Relaxed structures from a DFT study of interstitial Si in GeO2 (P42/mnm)

They can include metastable forms and reference structures, such as a clean host or a free molecule. Learned potentials proposed many of the starting structures, and made any amorphous part.

A periodic cell (Ge78O156Si, charge +4), relaxed in r2SCAN:
235
Lattice="0 13.235 2.8701 -13.235 0 2.8701 8.8233 4.4117 11.4803" pbc="T T T"
O -5.263 0.87 1.435
O -0.882 0.872 1.435
Ge -2.26 2.25 1.434
O -0.878 5.295 1.434
O 1.504 1.16 2.667
O -3.056 1.344 2.872
O -7.42 1.379 2.876
O -5.75 3.095 2.856
O -1.369 3.079 2.865
Ge -4.42 4.444 2.863
Ge -0.056 4.456 2.89
O 1.348 5.749 2.872
O -7.454 5.78 2.874
O -3.067 5.755 2.864
O -1.371 7.456 2.876
Ge -0.06 8.772 2.86
O -1.403 11.856 2.88
O -11.728 1.161 3.075
O -9.605 0.899 4.306
Ge -2.241 2.243 4.311
Ge 2.256 2.203 4.336
Ge -6.551 2.257 4.304
Ge -11.036 2.563 4.306
O -7.969 3.549 4.304
O 0.846 3.488 4.257
O -12.471 3.578 4.306
O -3.569 3.567 4.299
O -9.691 5.248 4.308
O -5.264 5.284 4.31
O -0.86 5.271 4.328
Ge -11.039 6.624 4.305
Ge -6.586 6.632 4.302
Ge -2.236 6.605 4.308
Ge 2.216 6.611 4.304
O -7.964 7.965 4.282
O -3.558 7.952 4.3
O 0.869 7.988 4.301
O -5.255 9.67 4.312
O -0.853 9.687 4.306
Ge -6.584 10.993 4.299
Ge -2.272 10.98 4.308
O 0.783 12.338 4.304
O -3.567 12.367 4.304
O -9.67 9.747 4.353
O -7.42 1.38 5.732
O -1.352 3.071 5.738
O 3.077 3.065 5.742
Ge -4.4 4.425 5.748
Ge 0.011 4.389 5.743
Ge -8.762 4.464 5.75
O 1.357 5.742 5.724
O -7.451 5.78 5.735
O -3.063 5.751 5.748
O -10.171 7.486 5.737
O -5.756 7.481 5.746
O -1.368 7.456 5.736
O 3.06 7.494 5.738
Ge -8.767 8.779 5.72
Ge -4.403 8.792 5.747
Ge -0.056 8.768 5.75
O -11.896 10.14 5.706
O -7.455 10.155 5.746
O -5.768 11.892 5.739
O -1.404 11.857 5.735
Ge -4.412 13.236 5.741
Ge -8.623 13.256 5.699
O -10.162 3.096 5.773
O -5.745 3.092 5.751
O -3.073 10.14 5.754
O 1.337 10.142 5.769
Ge -0.2 13.215 5.782
O -10.327 12.075 5.943
O 3.562 9.753 7.122
O 0.818 12.389 7.134
Ge -6.58 2.231 7.195
Ge -2.207 2.21 7.178
O 0.864 3.536 7.167
O -7.955 3.556 7.173
O -3.552 3.552 7.178
O 5.274 3.552 7.178
O -9.66 5.282 7.175
O -5.259 5.273 7.186
O -0.846 5.265 7.171
O 3.558 5.275 7.171
Ge -6.588 6.61 7.191
Ge -2.201 6.594 7.188
Ge 2.204 6.611 7.17
O -7.945 7.94 7.176
O -3.545 7.94 7.185
O 0.844 7.952 7.17
O -9.587 9.656 7.174
O -5.241 9.663 7.184
O -0.863 9.679 7.173
Ge -11.021 10.673 7.173
Ge -6.563 10.986 7.177
Ge -2.236 11 7.201
Ge 2.151 11.037 7.2
O -7.941 12.364 7.175
O -3.561 12.365 7.176
Si -11.029 13.236 7.175
O -5.258 14.105 7.177
O -0.848 14.147 7.187
O -10.329 12.076 8.405
O -5.751 3.075 8.626
O -1.346 3.07 8.612
O 3.062 3.067 8.611
Ge -8.806 4.421 8.618
Ge -4.397 4.41 8.616
Ge 0.006 4.406 8.604
Ge 4.407 4.413 8.61
O -3.052 5.741 8.622
O -7.463 5.761 8.62
O 1.352 5.752 8.606
O 5.762 5.758 8.616
O -5.755 7.476 8.627
O -1.345 7.467 8.612
O 3.05 7.503 8.593
Ge -8.767 8.777 8.631
Ge -4.392 8.794 8.623
Ge -0.01 8.809 8.614
Ge 4.389 8.851 8.604
O -7.453 10.155 8.607
O -3.062 10.152 8.631
O 1.331 10.176 8.608
O -5.763 11.89 8.612
O -1.354 11.892 8.603
O 3.028 11.921 8.577
Ge -4.4 13.236 8.615
Ge -0.01 13.236 8.627
Ge 4.414 13.241 8.62
O -3.06 14.583 8.609
O 1.374 14.558 8.582
Ge -8.622 13.256 8.652
O 0.852 3.542 10.045
O -0.85 5.27 10.048
O 3.553 5.279 10.042
Ge -2.192 6.606 10.045
Ge 2.204 6.62 10.032
Ge 6.575 6.658 10.042
O 0.859 7.965 10.046
O 5.243 7.985 10.039
O -0.858 9.682 10.045
O 3.54 9.715 10.027
Ge -6.575 10.989 10.049
Ge 2.192 11.042 10.046
O -3.554 12.368 10.049
O 0.85 12.378 10.042
O 5.252 12.371 10.038
O -9.645 14.085 10.001
O -5.263 14.099 10.045
O -0.852 14.105 10.045
O 3.551 14.1 10.035
O -3.551 3.548 10.057
O -5.251 5.276 10.054
Ge -6.605 6.608 10.059
O -3.54 7.933 10.064
O -7.968 7.964 10.07
O -5.243 9.662 10.052
Ge -2.204 11.027 10.059
O -7.977 12.325 10.056
Ge 2.209 15.439 10.054
Ge 8.622 4.39 11.44
Ge -4.414 4.407 11.472
Ge 0.009 4.412 11.463
Ge 4.399 4.412 11.476
O -3.028 5.727 11.514
O 1.354 5.756 11.488
O 5.763 5.757 11.479
O -5.76 7.48 11.49
O -1.33 7.472 11.482
O 3.062 7.495 11.459
O 7.452 7.493 11.484
Ge -4.389 8.796 11.487
Ge 0.011 8.839 11.477
Ge 4.392 8.854 11.467
O -3.049 10.144 11.498
O -7.474 10.167 11.472
O 1.346 10.181 11.479
O 5.755 10.171 11.464
O -5.762 11.889 11.475
O -1.352 11.895 11.485
O 3.052 11.907 11.468
Ge -4.407 13.234 11.481
Ge -0.005 13.241 11.486
Ge 4.398 13.238 11.476
O -7.471 14.581 11.467
O -3.063 14.58 11.48
O 1.347 14.578 11.478
O 5.752 14.573 11.465
O -5.258 5.322 12.906
Ge -2.151 6.611 12.89
Ge 2.236 6.648 12.89
O 0.863 7.968 12.917
O 5.241 7.984 12.906
O -5.267 9.683 12.891
O -0.844 9.695 12.92
O 3.545 9.708 12.905
Ge -6.629 11.04 12.903
Ge -2.204 11.036 12.92
Ge 6.589 11.037 12.9
Ge 2.202 11.055 12.903
O -3.557 12.372 12.919
O 0.846 12.383 12.919
O 5.26 12.374 12.906
O -5.273 14.095 12.913
O -0.864 14.112 12.923
O 3.552 14.096 12.913
O 7.956 14.092 12.917
Ge -6.617 15.442 12.916
Ge -2.209 15.443 12.905
Ge 2.207 15.437 12.912
Ge 6.581 15.417 12.897
O 5.263 16.783 12.917
O -0.818 5.258 12.956
O -3.562 7.894 12.969
O -1.336 7.506 14.321
Ge -4.467 8.87 14.33
Ge 0.057 8.881 14.34
O -5.771 11.886 14.342
O 3.064 11.897 14.343
Ge -4.428 13.226 14.343
Ge 4.4 13.223 14.343
Ge -0.011 13.259 14.347
O -3.076 14.583 14.348
O 5.746 14.556 14.341
O -3.06 10.153 14.352
O -1.357 11.905 14.366
O 1.352 14.576 14.353
O -5.763 16.302 14.365
O -1.374 16.325 14.378
O 3.059 16.299 14.352
O -3.574 12.366 15.785
Ge -2.255 15.445 15.754
O 0.847 16.736 15.773
O -3.59 16.797 15.831

A periodic cell (Ge78O156Si, charge +3, atomic moments summing to 0.7 μB), relaxed in r2SCAN:
235
Lattice="0 13.235 2.8701 -13.235 0 2.8701 8.8233 4.4117 11.4803" pbc="T T T"
O -5.265 0.845 1.442
O -0.867 0.845 1.436
Ge -2.246 2.224 1.437
O -0.92 5.312 1.436
O -3.066 1.345 2.875
O 1.319 1.281 2.914
O -7.49 1.359 2.872
O -5.76 3.063 2.866
O -1.363 3.063 2.872
Ge -4.421 4.43 2.866
Ge -0.108 4.476 2.905
O -7.456 5.811 2.887
O -3.082 5.776 2.875
O 1.335 5.752 2.871
O -1.357 7.483 2.875
Ge -0.028 8.834 2.878
O -1.349 11.843 2.89
O -9.686 0.741 4.302
Si -11.304 0.894 4.305
Ge -6.59 2.196 4.303
Ge -2.243 2.228 4.322
Ge -10.767 3.314 4.304
O 0.847 3.545 4.274
O -12.504 3.646 4.307
O -7.961 3.565 4.303
O -3.567 3.567 4.301
O -9.828 5.039 4.305
O -5.278 5.275 4.308
O -0.884 5.286 4.341
Ge -2.231 6.64 4.31
Ge 2.219 6.614 4.31
Ge -11.1 6.675 4.307
Ge -6.559 6.664 4.304
O -7.942 7.967 4.295
O -3.556 7.978 4.302
O 0.873 7.98 4.293
O -9.691 9.664 4.317
O -5.261 9.677 4.312
O -0.876 9.68 4.311
Ge -6.594 11.007 4.3
Ge -2.253 10.992 4.308
O -3.544 12.374 4.306
O 1.042 12.619 4.303
Ge 2.215 2.207 4.357
O -7.492 1.36 5.733
O -5.76 3.063 5.739
O -1.351 3.068 5.741
Ge -4.409 4.42 5.745
Ge 0.008 4.401 5.75
O 1.357 5.749 5.73
O -7.455 5.811 5.722
O -3.076 5.77 5.741
O -10.142 7.427 5.718
O -1.348 7.48 5.737
O 3.07 7.478 5.739
Ge -8.788 8.799 5.727
Ge -4.4 8.817 5.75
Ge -0.004 8.814 5.736
O -7.469 10.167 5.74
O 1.325 10.219 5.708
O -1.35 11.844 5.724
O -10.151 11.879 5.74
O -5.749 11.876 5.739
Ge -8.727 13.176 5.696
Ge -4.409 13.221 5.746
O 3.073 3.071 5.759
Ge -8.661 4.456 5.826
O -5.741 7.486 5.755
O -11.913 10.218 5.761
O -3.071 10.166 5.755
Ge -0.16 13.211 5.824
O -10.042 3.124 5.926
Ge -6.584 2.191 7.187
Ge -2.208 2.209 7.181
O 0.862 3.548 7.176
O -7.883 3.58 7.23
O -3.553 3.557 7.173
O 5.279 3.558 7.187
O -9.627 5.305 7.192
O -5.277 5.269 7.176
O -0.853 5.269 7.171
O 3.553 5.274 7.185
Ge -6.588 6.633 7.202
Ge -2.198 6.613 7.172
Ge 2.208 6.617 7.173
O -7.946 7.954 7.175
O -3.541 7.963 7.18
O 0.87 7.976 7.16
O -9.653 9.631 7.168
O -5.255 9.671 7.183
O -0.853 9.684 7.168
O 3.547 9.683 7.157
Ge -10.936 10.932 7.171
Ge -6.584 11.001 7.179
Ge -2.213 11.003 7.2
Ge 2.2 11.029 7.173
O -7.923 12.362 7.173
O -3.537 12.371 7.176
O 0.825 12.374 7.175
O -5.269 14.078 7.178
O -0.903 14.104 7.219
O -5.733 3.051 8.617
O -1.344 3.061 8.612
O 3.067 3.067 8.619
Ge -8.81 4.427 8.643
Ge -4.404 4.41 8.607
Ge 0.001 4.411 8.607
Ge 4.412 4.412 8.617
O -7.463 5.773 8.623
O -3.061 5.756 8.604
O 1.347 5.761 8.605
O 5.748 5.769 8.609
O -5.743 7.482 8.626
O -1.336 7.474 8.599
O 3.068 7.478 8.604
Ge -8.794 8.799 8.624
Ge -4.394 8.812 8.619
Ge 0.007 8.821 8.6
Ge 4.402 8.834 8.604
O -7.469 10.167 8.613
O -3.061 10.161 8.625
O 1.345 10.177 8.598
O -10.152 11.884 8.6
O -5.747 11.876 8.615
O -1.35 11.884 8.614
O 3.055 11.901 8.595
Ge -8.727 13.175 8.65
Ge -4.4 13.221 8.617
Ge -0.006 13.228 8.641
Ge 4.404 13.245 8.617
O -3.082 14.591 8.619
O 1.342 14.583 8.615
O -3.543 3.552 10.041
O 0.858 3.552 10.042
O -5.266 5.27 10.039
O -0.86 5.27 10.04
O 3.555 5.264 10.047
Ge -2.196 6.615 10.025
Ge 2.211 6.616 10.037
Ge 6.58 6.642 10.037
O 0.872 7.969 10.03
O 5.265 7.984 10.044
O -0.853 9.687 10.032
O 3.545 9.692 10.034
Ge 2.206 11.037 10.031
O 5.258 12.39 10.043
O -9.683 14.077 10.022
O -5.27 14.078 10.043
O 3.544 14.104 10.04
Ge -6.608 6.619 10.057
O -7.954 7.968 10.057
O -3.538 7.953 10.051
O -5.251 9.672 10.051
Ge -6.588 11.004 10.053
Ge -2.201 11.027 10.057
O -7.937 12.363 10.077
O -3.547 12.368 10.053
O 0.86 12.379 10.052
O -0.863 14.097 10.053
Ge 2.206 15.446 10.065
Ge 8.663 4.387 11.397
Ge 0.015 8.838 11.445
Ge -4.413 4.402 11.451
Ge -0.002 4.414 11.462
Ge 4.406 4.405 11.478
O -3.061 5.754 11.475
O 1.348 5.759 11.477
O 5.759 5.757 11.483
O -5.751 7.477 11.488
O -1.331 7.477 11.46
O 3.089 7.463 11.466
O 7.463 7.475 11.484
Ge -4.394 8.808 11.478
Ge 4.397 8.842 11.472
O -7.482 10.176 11.477
O -3.047 10.153 11.494
O 1.356 10.188 11.467
O 5.742 10.188 11.472
O -5.751 11.886 11.483
O -1.347 11.892 11.484
O 3.068 11.905 11.464
Ge -4.403 13.227 11.484
Ge -0.003 13.24 11.486
Ge 4.399 13.253 11.474
O -7.481 14.587 11.475
O -3.065 14.58 11.483
O 1.343 14.584 11.487
O 5.753 14.582 11.467
O -0.856 5.248 12.93
O -5.312 5.28 12.873
Ge -2.192 6.615 12.862
Ge 2.235 6.605 12.896
O 0.941 7.992 12.858
O 5.258 7.983 12.914
O -5.292 9.697 12.881
O -0.804 9.716 12.899
O 3.537 9.693 12.913
Ge -2.195 11.029 12.916
Ge -6.644 11.056 12.907
Ge 2.218 11.062 12.889
Ge 6.579 11.064 12.911
O -3.544 12.374 12.93
O 0.856 12.378 12.918
O 5.26 12.397 12.91
O -5.273 14.093 12.907
O -0.868 14.083 12.926
O 3.549 14.102 12.913
O 7.956 14.102 12.917
Ge -6.616 15.444 12.908
Ge -2.205 15.438 12.915
Ge 2.202 15.445 12.918
Ge 6.599 15.426 12.893
O 5.286 16.791 12.921
O -3.558 7.954 12.952
O -1.214 7.531 14.164
O -3.09 5.691 14.305
Ge -4.519 8.889 14.318
Ge 0.161 8.869 14.263
O -5.768 11.897 14.345
O 3.079 11.902 14.335
Ge -4.431 13.25 14.339
Ge 4.405 13.248 14.345
O 5.75 14.581 14.34
O -5.758 16.294 14.349
O -3.075 10.16 14.355
O -1.325 11.843 14.378
Ge 0.003 13.242 14.351
O -3.071 14.582 14.353
O 1.35 14.577 14.352
O -1.35 16.3 14.357
O 3.076 16.29 14.351
O 0.887 16.771 15.75
O -3.571 12.409 15.792
Ge -2.213 15.439 15.777
O -3.585 16.783 15.785

A periodic cell (Ge32O64Si, charge +4), relaxed in r2SCAN:
97
Lattice="0 8.8233 -5.7402 8.8233 0 -5.7402 -8.8233 0 -5.7402" pbc="T T T"
O 0.823 7.959 -15.801
O 1.302 5.764 -14.361
O -1.374 7.465 -14.377
Ge -0.036 8.676 -14.288
O -0.887 5.26 -12.957
O -3.522 7.975 -12.952
O 0.88 3.563 -12.895
Ge -2.204 6.613 -12.906
Ge 2.182 6.597 -12.923
O 0.873 7.947 -12.905
O 5.302 7.975 -12.907
Ge 4.415 4.571 -11.57
O 1.254 1.35 -11.476
O -1.314 3.035 -11.476
Ge -0.037 4.487 -11.53
O 1.342 5.75 -11.478
O -3.087 5.771 -11.493
O -5.784 7.426 -11.493
O -1.325 7.451 -11.493
O 3.071 7.457 -11.508
O 7.448 7.463 -11.485
Ge -4.415 8.664 -11.528
Ge 0.018 8.812 -11.49
Ge 4.383 8.822 -11.488
O -0.715 1 -10.063
Si 0.714 1.954 -10.061
Ge -2.33 2.281 -10.061
Ge 3.943 2.311 -10.054
O -3.574 3.595 -10.06
O 0.823 3.551 -10.061
O 5.263 3.572 -10.06
O -5.308 5.248 -10.061
O -0.878 5.257 -10.06
O 3.572 5.295 -10.061
Ge -6.647 6.57 -10.061
Ge -2.197 6.601 -10.06
Ge 2.205 6.639 -10.061
Ge 6.603 6.609 -10.061
O -3.524 7.941 -10.06
O 0.88 7.977 -10.06
O 5.271 7.977 -10.06
O 5.603 1.435 -8.721
O -3.077 1.355 -8.63
O 1.252 1.35 -8.645
O -5.749 3.046 -8.612
O -1.314 3.035 -8.646
O 3.168 3.083 -8.629
Ge -4.439 4.418 -8.634
Ge -0.036 4.485 -8.59
Ge 4.418 4.576 -8.554
O 1.344 5.749 -8.642
O -3.088 5.771 -8.628
O 5.764 5.789 -8.618
O -5.785 7.424 -8.627
O -1.325 7.451 -8.628
O 3.071 7.456 -8.613
Ge -4.415 8.661 -8.591
Ge 0.018 8.811 -8.631
Ge 4.384 8.822 -8.633
O -0.919 0.809 -7.173
O 3.525 0.827 -7.233
Ge -6.603 2.211 -7.174
Ge -2.234 2.215 -7.197
Ge 2.219 2.211 -7.205
Ge 6.589 2.215 -7.183
O -3.526 3.603 -7.2
O 0.88 3.563 -7.223
O 5.296 3.604 -7.183
O -5.309 5.282 -7.226
O -0.886 5.26 -7.164
O 3.517 5.282 -7.154
Ge -2.205 6.611 -7.215
Ge 2.183 6.597 -7.196
O 0.873 7.945 -7.216
O -5.297 0.826 -7.149
O 1.33 1.356 -5.779
O 5.745 1.356 -5.751
O -1.332 3.028 -5.773
O 3.075 3.045 -5.767
Ge 0.011 4.4 -5.751
O -3.06 5.786 -5.763
O 1.302 5.764 -5.76
Ge -0.038 8.673 -5.834
O -3.215 1.432 -5.664
O -5.651 3.078 -5.747
Ge 4.387 4.418 -5.746
O -5.364 0.651 -4.319
O -0.863 0.801 -4.32
O 3.53 0.852 -4.32
Ge -2.039 2.164 -4.323
Ge 2.198 2.198 -4.319
O 0.852 3.537 -4.319
O -0.899 5.229 -4.32
O 1.33 1.355 -2.859
O -1.333 3.026 -2.869
Ge 0.011 4.399 -2.888
O -0.919 0.809 -1.468

A periodic cell (Ge78O156Si, charge +4), relaxed in r2SCAN:
235
Lattice="0 13.235 2.8701 -13.235 0 2.8701 8.8233 4.4117 11.4803" pbc="T T T"
O -0.691 0.994 1.437
Si 0.718 1.95 1.434
Ge -2.344 2.3 1.439
O -0.875 5.297 1.435
O -5.306 0.858 1.468
O 1.286 1.352 2.835
O -1.329 3.059 2.848
O -11.947 1.349 2.905
O -3.048 1.333 2.853
O -10.065 3.102 2.88
O -5.761 3.071 2.866
Ge -4.424 4.475 2.881
Ge -0.043 4.516 2.905
O -7.44 5.814 2.877
O -3.065 5.776 2.871
O -1.356 7.477 2.867
Ge -0.033 8.826 2.862
O -1.393 11.874 2.886
O -7.609 1.435 2.962
Ge -6.43 2.158 4.301
Ge -2.204 2.197 4.303
Ge 2.225 2.225 4.282
Ge -9.291 2.339 4.312
O -12.432 3.553 4.307
O -7.981 3.599 4.304
O -3.565 3.553 4.287
O 0.875 3.571 4.257
O -9.666 5.328 4.306
O -5.286 5.281 4.317
O -0.878 5.287 4.332
Ge -2.223 6.647 4.312
Ge -11.05 6.676 4.304
Ge -6.578 6.687 4.308
Ge 2.175 6.661 4.323
O -7.961 7.969 4.301
O -3.552 7.978 4.298
O 0.835 7.974 4.299
O -9.678 9.663 4.306
O -5.26 9.674 4.308
O -0.876 9.683 4.306
Ge -6.594 10.994 4.295
Ge -2.252 10.974 4.302
O 0.836 12.348 4.304
O -3.558 12.367 4.291
O -7.618 1.442 5.637
O -10.07 3.11 5.734
O -5.757 3.067 5.735
O -1.336 3.054 5.717
O 3.078 3.07 5.711
Ge -4.383 4.436 5.742
Ge 0.008 4.409 5.747
O -11.884 5.767 5.729
O -7.438 5.812 5.737
O -3.065 5.772 5.74
O 1.335 5.767 5.741
O -10.176 7.482 5.748
O -1.356 7.479 5.747
Ge -8.809 8.814 5.744
Ge -4.396 8.812 5.748
Ge -0.022 8.809 5.747
O -11.913 10.161 5.729
O -7.473 10.163 5.737
O 1.324 10.158 5.746
O -10.184 11.826 5.741
O -5.755 11.866 5.739
O -1.395 11.875 5.72
Ge -8.805 13.066 5.707
Ge -4.4 13.184 5.724
Ge -8.81 4.625 5.819
O -5.738 7.49 5.755
O 3.049 7.492 5.754
O -3.077 10.165 5.753
Ge -0.021 13.055 5.819
Ge -6.642 2.244 7.173
Ge -2.208 2.21 7.168
O -7.947 3.628 7.165
O -3.549 3.557 7.164
O 0.863 3.555 7.166
O 5.27 3.565 7.183
O -9.704 5.326 7.224
O -5.269 5.269 7.172
O -0.863 5.261 7.175
O 3.549 5.278 7.185
Ge -6.581 6.638 7.206
Ge -2.199 6.611 7.19
Ge 2.198 6.621 7.186
O -7.951 7.958 7.181
O -3.538 7.96 7.186
O 0.848 7.964 7.178
O -9.675 9.657 7.179
O -5.252 9.66 7.186
O -0.866 9.687 7.177
O 3.565 9.663 7.18
Ge -11.037 10.948 7.173
Ge -6.578 10.974 7.179
Ge -2.22 11.004 7.2
Ge 2.219 10.966 7.192
O -7.927 12.328 7.174
O 0.883 12.34 7.208
O -3.542 12.366 7.172
O -9.746 13.895 7.173
O -5.248 14.036 7.168
O -0.859 14.058 7.155
O -5.761 3.071 8.599
O -1.348 3.065 8.603
O 3.06 3.073 8.601
Ge -8.814 4.429 8.639
Ge -4.403 4.414 8.607
Ge -0.002 4.411 8.61
Ge 4.4 4.418 8.62
O -7.467 5.772 8.62
O -3.063 5.757 8.622
O 1.34 5.759 8.618
O 5.763 5.757 8.629
O -5.739 7.475 8.635
O -1.345 7.469 8.624
O 3.064 7.474 8.62
Ge -8.809 8.8 8.621
Ge -4.39 8.805 8.625
Ge -0.009 8.814 8.611
Ge 4.42 8.807 8.62
O -7.473 10.161 8.619
O -3.071 10.17 8.63
O 1.343 10.158 8.619
O -10.186 11.827 8.605
O -5.749 11.869 8.611
O -1.351 11.89 8.61
O 3.067 11.884 8.594
Ge -8.807 13.064 8.64
Ge -4.389 13.2 8.625
Ge -0.003 13.245 8.627
Ge 4.39 13.251 8.604
O -3.072 14.581 8.598
O 1.347 14.598 8.568
O -3.55 3.556 10.043
O 0.858 3.564 10.048
O -5.265 5.273 10.045
Ge 2.197 6.621 10.049
O 0.857 7.964 10.047
O -0.864 9.681 10.043
O 3.547 9.691 10.032
Ge 2.199 11.042 10.036
O 0.861 12.392 10.041
O 5.261 12.405 10.031
O -9.706 14.068 9.979
O -5.322 14.093 10.004
O -0.86 14.108 10.038
O 3.534 14.107 10.024
Ge 2.201 15.452 10.029
O -0.869 5.268 10.055
O 3.544 5.28 10.062
Ge -6.61 6.615 10.065
Ge -2.201 6.611 10.063
Ge 6.617 6.609 10.056
O -7.951 7.956 10.06
O -3.532 7.956 10.067
O 5.275 7.964 10.071
O -5.258 9.657 10.055
Ge -6.586 10.992 10.052
Ge -2.2 11.032 10.054
O -7.934 12.374 10.066
O -3.558 12.382 10.058
O -7.515 14.618 11.448
Ge -4.413 4.416 11.46
Ge -0.017 4.413 11.474
Ge 4.377 4.409 11.485
O 5.772 5.749 11.512
O -3.059 5.764 11.523
O 1.316 5.779 11.507
O -5.733 7.456 11.51
O -1.327 7.47 11.512
O 3.057 7.482 11.489
O 7.501 7.466 11.511
Ge -4.392 8.811 11.486
Ge 0.009 8.837 11.458
Ge 4.376 8.861 11.465
O -7.479 10.168 11.482
O -3.07 10.177 11.487
O 1.348 10.191 11.475
O 5.75 10.182 11.476
O -5.764 11.892 11.474
O -1.358 11.913 11.472
O 3.07 11.904 11.459
Ge -4.44 13.257 11.469
Ge -0.002 13.251 11.477
Ge 4.397 13.259 11.466
O -3.084 14.592 11.466
O 1.342 14.594 11.466
O 5.738 14.597 11.458
O -5.269 5.233 12.936
Ge -2.181 6.629 12.94
Ge 2.176 6.651 12.911
O 0.876 8.038 12.926
O 5.224 8.019 12.92
O -5.287 9.696 12.889
O -0.882 9.737 12.87
O 3.534 9.706 12.917
Ge -6.648 11.058 12.904
Ge -2.24 11.082 12.901
Ge 2.219 11.074 12.89
Ge 6.585 11.068 12.905
O -3.582 12.393 12.909
O 0.857 12.385 12.908
O 5.26 12.397 12.902
O -5.298 14.105 12.9
O -0.861 14.1 12.91
O 3.544 14.105 12.904
O 7.942 14.109 12.909
Ge -2.207 15.441 12.901
Ge 2.197 15.449 12.902
Ge 6.58 15.44 12.888
Ge -6.626 15.458 12.902
O 5.263 16.802 12.925
O -0.878 5.236 12.974
O -3.528 7.977 12.971
Ge -4.456 8.928 14.317
Ge 0.011 9.035 14.275
O -5.769 11.894 14.341
O -1.354 11.899 14.342
O 3.08 11.909 14.339
Ge 0.005 13.246 14.339
Ge 4.405 13.249 14.337
Ge -4.44 13.254 14.338
O -3.07 14.57 14.331
O 1.349 14.58 14.344
O 5.743 14.58 14.332
O -5.764 16.304 14.349
O 3.061 16.294 14.349
O -3.06 10.179 14.361
O -1.343 16.287 14.354
O -3.528 16.751 15.75
O -3.577 12.393 15.778
Ge -2.197 15.384 15.76
O 0.889 16.78 15.761
Ge -4.434 17.465 17.139

A periodic cell (Ge32O64Si, charge +4), relaxed in HSE06:
97
Lattice="0 8.8233 -5.7402 8.8233 0 -5.7402 -8.8233 0 -5.7402" pbc="T T T"
O 0.803 7.952 -15.8
O -1.389 7.471 -14.374
Ge -0.039 8.658 -14.283
O -0.869 5.271 -12.96
O -3.547 7.952 -12.957
O 0.856 3.55 -12.902
Ge -2.205 6.608 -12.9
Ge 2.19 6.602 -12.926
O 0.862 7.929 -12.905
O 5.277 7.952 -12.903
Ge 4.428 4.59 -11.577
O 1.275 1.341 -11.471
O -1.357 3.058 -11.487
Ge -0.045 4.482 -11.535
O 1.357 5.732 -11.482
O -3.065 5.757 -11.493
O -5.793 7.457 -11.488
O -1.346 7.46 -11.494
O 3.052 7.46 -11.503
O 7.435 7.471 -11.487
Ge -4.394 8.678 -11.532
Ge 0.02 8.805 -11.492
O -0.707 1.002 -10.06
Si 0.711 1.923 -10.059
Ge -2.344 2.292 -10.061
Ge 3.801 2.395 -10.064
O 0.776 3.522 -10.06
O 5.2 3.522 -10.062
O -3.602 3.58 -10.06
O -5.284 5.262 -10.06
O -0.857 5.27 -10.061
O 3.582 5.292 -10.061
Ge -6.632 6.574 -10.06
Ge -2.197 6.602 -10.06
Ge 2.195 6.632 -10.061
Ge 6.609 6.615 -10.06
O -3.54 7.925 -10.06
O 0.86 7.96 -10.06
O 5.257 7.969 -10.06
O 5.686 1.389 -8.672
O 1.276 1.341 -8.649
O -3.065 1.351 -8.63
O -5.768 3.055 -8.613
O -1.357 3.057 -8.634
O 3.14 3.106 -8.601
Ge -4.436 4.418 -8.632
Ge -0.046 4.483 -8.586
O 1.357 5.733 -8.639
O -7.491 5.756 -8.621
O -3.064 5.756 -8.627
O 5.784 5.775 -8.626
O -5.794 7.458 -8.633
O -1.344 7.46 -8.626
O 3.051 7.46 -8.618
Ge -4.393 8.679 -8.588
Ge 0.02 8.805 -8.628
Ge 4.427 4.588 -8.544
O -5.286 0.835 -7.153
O -0.877 0.81 -7.183
O 3.538 0.836 -7.227
Ge -6.616 2.206 -7.195
Ge -2.232 2.212 -7.188
Ge 2.208 2.206 -7.185
Ge 6.591 2.213 -7.191
O -3.548 3.606 -7.195
O 0.856 3.55 -7.22
O 5.275 3.606 -7.185
O -5.284 5.306 -7.227
O -0.869 5.271 -7.16
O 3.539 5.304 -7.154
Ge -2.205 6.609 -7.221
Ge 2.19 6.602 -7.194
O 0.862 7.929 -7.215
O 1.345 1.343 -5.772
O -1.351 3.037 -5.756
O -5.686 3.107 -5.781
O 3.056 3.056 -5.768
O -3.039 5.777 -5.754
O 1.332 5.756 -5.758
Ge -0.039 8.661 -5.838
Ge 4.382 0 -5.746
O 5.758 1.35 -5.75
O -3.14 1.389 -5.707
Ge 0.011 4.4 -5.745
Ge 4.387 4.418 -5.748
O -5.289 0.705 -4.32
O -0.83 0.807 -4.32
O 3.544 0.859 -4.32
Ge -2.05 2.119 -4.32
Ge 2.198 2.199 -4.321
O 0.846 3.537 -4.32
O -0.87 5.254 -4.32
Ge 4.382 0 -2.895
O 1.346 1.343 -2.869
O -1.352 3.037 -2.885
Ge 0.01 4.4 -2.895
O -0.877 0.811 -1.458
